Relaxed structures: Ag4SiO4

Films of Ag4SiO4 with (001) faces were cut to different thicknesses. Each has the bulk's composition, and bare surfaces. The in-plane lattice was held at the bulk's, and all atoms relaxed.

Ag4SiO4 (P42/n), relaxed in HSE06:
{"group": "P4_2/n", "origin": 2, "cell": {"a": 7.372, "c": 5.025}, "sites": [["Ag", "8g", 0.0611, 0.6328, 0.291], ["O", "8g", 0.0753, 0.1952, 0.4348], ["Si", "2a", 0.25, 0.25, 0.25]]}

The (001) surface of Ag4SiO4 (P42/n), 4.6 Å film, relaxed in HSE06:
18
Lattice="7.3696 0 0 0 7.3696 0 0 0 17.1807" pbc="T T F"
O 1.275 0.424 6.583
O 6.094 6.946 6.583
Si 0 0 7.464
Ag 2.739 1.476 7.472
Ag 4.63 5.894 7.472
Ag 6.064 3.167 7.708
Ag 1.305 4.202 7.708
O 6.927 1.224 8.526
O 0.442 6.146 8.526
O 4.127 2.461 8.655
O 3.242 4.909 8.655
Ag 4.99 0.518 9.472
Ag 2.379 6.852 9.472
Ag 0.946 2.209 9.708
Si 3.685 3.685 9.717
Ag 6.424 5.16 9.708
O 2.409 3.261 10.598
O 4.96 4.109 10.598

The (001) surface of Ag4SiO4 (P42/n), 4.6 Å film, relaxed in PBEsol:
18
Lattice="7.3946 0 0 0 7.3946 0 0 0 17.1807" pbc="T T F"
O 1.258 0.485 6.598
O 6.136 6.91 6.598
Si 0 0 7.495
Ag 2.704 1.549 7.496
Ag 4.69 5.846 7.496
Ag 6.151 3.228 7.877
Ag 1.244 4.166 7.877
O 6.911 1.207 8.582
O 4.181 2.49 8.599
O 3.214 4.905 8.599
O 0.484 6.187 8.582
Ag 4.941 0.469 9.304
Ag 2.454 6.926 9.304
Ag 0.993 2.149 9.685
Si 3.697 3.697 9.685
Ag 6.402 5.246 9.685
O 2.439 3.212 10.582
O 4.956 4.182 10.582

The (001) surface of Ag4SiO4 (P42/n), 4.6 Å film, relaxed in r2SCAN:
18
Lattice="7.4145 0 0 0 7.4145 0 0 0 17.1807" pbc="T T F"
O 1.265 0.463 6.596
O 6.149 6.951 6.596
Si 0 0 7.478
Ag 2.731 1.529 7.489
Ag 4.683 5.885 7.489
Ag 6.15 3.225 7.813
Ag 1.264 4.19 7.813
O 6.943 1.21 8.548
O 0.472 6.204 8.548
O 4.179 2.497 8.633
O 3.235 4.917 8.633
Ag 4.971 0.483 9.368
Ag 2.443 6.932 9.368
Ag 0.976 2.178 9.692
Si 3.707 3.707 9.703
Ag 6.438 5.237 9.692
O 2.442 3.244 10.584
O 4.972 4.171 10.584

The (001) surface of Ag4SiO4 (P42/n), 7.0 Å film, relaxed in HSE06:
27
Lattice="7.3696 0 0 0 7.3696 0 0 0 19.5035" pbc="T T F"
O 1.224 0.607 6.412
O 6.146 6.762 6.412
Si 0 0 7.275
Ag 2.615 1.544 7.504
Ag 4.755 5.825 7.504
Ag 6.019 3.164 7.573
Ag 1.351 4.205 7.573
O 6.78 1.21 8.274
O 0.589 6.159 8.274
O 4.021 2.4 8.789
O 3.348 4.969 8.789
Ag 0.71 2.273 9.664
Ag 6.66 5.097 9.664
Ag 5.097 0.71 9.839
Si 3.685 3.685 9.752
Ag 2.273 6.66 9.839
O 2.4 3.348 10.714
O 4.969 4.021 10.714
O 1.21 0.589 11.229
O 6.159 6.78 11.229
Ag 3.164 1.351 11.931
Ag 4.205 6.019 11.931
Ag 5.825 2.615 12
Ag 1.544 4.755 12
Si 0 0 12.229
O 6.762 1.224 13.092
O 0.607 6.146 13.092

The (001) surface of Ag4SiO4 (P42/n), 7.0 Å film, relaxed in PBEsol:
27
Lattice="7.3946 0 0 0 7.3946 0 0 0 19.5035" pbc="T T F"
O 1.19 0.688 6.491
O 6.205 6.706 6.491
Si 0 0 7.364
Ag 2.532 1.595 7.641
Ag 4.863 5.799 7.641
Ag 6.094 3.228 7.767
Ag 1.301 4.167 7.767
O 6.719 1.184 8.355
O 0.675 6.21 8.355
O 4.048 2.407 8.777
O 3.347 4.987 8.777
Ag 0.609 2.344 9.735
Ag 6.785 5.051 9.735
Ag 5.051 0.609 9.769
Si 3.697 3.697 9.752
Ag 2.344 6.785 9.769
O 2.407 3.347 10.727
O 4.987 4.048 10.727
O 1.184 0.675 11.149
O 6.21 6.719 11.149
Ag 3.228 1.301 11.737
Ag 4.167 6.094 11.737
Ag 5.799 2.532 11.862
Ag 1.595 4.863 11.862
Si 0 0 12.139
O 6.706 1.19 13.012
O 0.688 6.205 13.012

The (001) surface of Ag4SiO4 (P42/n), 7.0 Å film, relaxed in r2SCAN:
27
Lattice="7.4145 0 0 0 7.4145 0 0 0 19.5035" pbc="T T F"
O 1.199 0.658 6.469
O 6.215 6.756 6.469
Si 0 0 7.335
Ag 2.576 1.579 7.594
Ag 4.838 5.835 7.594
Ag 6.099 3.222 7.694
Ag 1.315 4.193 7.694
O 6.771 1.188 8.326
O 0.643 6.226 8.326
O 4.062 2.426 8.788
O 3.352 4.989 8.788
Ag 0.644 2.334 9.71
Ag 6.77 5.081 9.71
Ag 5.081 0.644 9.793
Si 3.707 3.707 9.752
Ag 2.334 6.77 9.793
O 2.426 3.352 10.716
O 4.989 4.062 10.716
O 1.188 0.643 11.177
O 6.226 6.771 11.177
Ag 3.222 1.315 11.809
Ag 4.193 6.099 11.809
Ag 5.835 2.576 11.909
Ag 1.579 4.838 11.909
Si 0 0 12.169
O 6.756 1.199 13.035
O 0.658 6.215 13.035

The (001) surface of Ag4SiO4 (P42/n), 9.3 Å film, relaxed in HSE06:
36
Lattice="7.3696 0 0 0 7.3696 0 0 0 21.8262" pbc="T T F"
O 1.247 0.53 6.349
O 6.122 6.839 6.349
Si 0 0 7.221
Ag 2.679 1.487 7.373
Ag 4.69 5.882 7.373
Ag 6.027 3.148 7.452
Ag 1.343 4.221 7.452
O 6.835 1.223 8.238
O 0.535 6.147 8.238
O 4.075 2.415 8.624
O 3.295 4.955 8.624
Ag 0.809 2.238 9.511
Ag 6.561 5.132 9.511
Si 3.685 3.685 9.594
Ag 5.057 0.795 9.801
Ag 2.312 6.575 9.801
O 2.393 3.291 10.512
O 4.976 4.079 10.512
O 1.292 0.394 11.314
O 6.078 6.976 11.314
Ag 5.997 2.89 12.025
Ag 1.372 4.48 12.025
Si 0 0 12.232
Ag 2.876 1.447 12.315
Ag 4.494 5.922 12.315
O 6.98 1.27 13.202
O 0.39 6.1 13.202
O 4.22 2.462 13.588
O 3.15 4.908 13.588
Ag 5.028 0.536 14.375
Ag 2.342 6.833 14.375
Ag 1.005 2.198 14.454
Ag 6.364 5.172 14.454
Si 3.685 3.685 14.605
O 2.437 3.154 15.477
O 4.932 4.215 15.477

The (001) surface of Ag4SiO4 (P42/n), 9.3 Å film, relaxed in PBEsol:
36
Lattice="7.3946 0 0 0 7.3946 0 0 0 21.8262" pbc="T T F"
O 1.199 0.639 6.541
O 6.196 6.756 6.541
Si 0 0 7.434
Ag 2.583 1.563 7.617
Ag 4.811 5.832 7.617
Ag 6.11 3.22 7.741
Ag 1.285 4.174 7.741
O 6.744 1.189 8.44
O 0.65 6.206 8.44
O 4.107 2.428 8.713
O 3.288 4.967 8.713
Ag 0.683 2.292 9.687
Si 3.697 3.697 9.697
Ag 6.711 5.102 9.687
Ag 4.934 0.762 9.88
Ag 2.461 6.633 9.88
O 2.413 3.245 10.616
O 4.981 4.15 10.616
O 1.284 0.453 11.211
O 6.111 6.942 11.211
Ag 6.158 2.935 11.946
Ag 1.237 4.459 11.946
Si 0 0 12.13
Ag 3.014 1.405 12.139
Ag 4.38 5.99 12.139
O 6.985 1.269 13.113
O 0.41 6.125 13.113
O 4.348 2.508 13.386
O 3.047 4.886 13.386
Ag 4.982 0.477 14.085
Ag 2.412 6.918 14.085
Ag 1.114 2.134 14.209
Ag 6.281 5.26 14.209
Si 3.697 3.697 14.392
O 2.499 3.058 15.286
O 4.896 4.336 15.286

The (001) surface of Ag4SiO4 (P42/n), 9.3 Å film, relaxed in r2SCAN:
36
Lattice="7.4145 0 0 0 7.4145 0 0 0 21.8262" pbc="T T F"
O 1.211 0.606 6.487
O 6.203 6.808 6.487
Si 0 0 7.369
Ag 2.635 1.534 7.543
Ag 4.78 5.88 7.543
Ag 6.116 3.214 7.65
Ag 1.299 4.201 7.65
O 6.799 1.192 8.376
O 0.616 6.222 8.376
O 4.119 2.447 8.692
O 3.296 4.967 8.692
Ag 0.729 2.275 9.633
Ag 6.686 5.139 9.633
Si 3.707 3.707 9.668
Ag 4.975 0.76 9.845
Ag 2.439 6.655 9.845
O 2.426 3.27 10.581
O 4.988 4.144 10.581
O 1.281 0.437 11.245
O 6.133 6.978 11.245
Ag 6.147 2.948 11.982
Ag 1.268 4.467 11.982
Si 0 0 12.159
Ag 2.978 1.432 12.193
Ag 4.436 5.982 12.193
O 7.003 1.26 13.135
O 0.411 6.155 13.135
O 4.323 2.515 13.45
O 3.091 4.899 13.45
Ag 5.006 0.494 14.176
Ag 2.408 6.921 14.176
Ag 1.073 2.173 14.284
Ag 6.342 5.241 14.284
Si 3.707 3.707 14.457
O 2.496 3.101 15.339
O 4.919 4.314 15.339
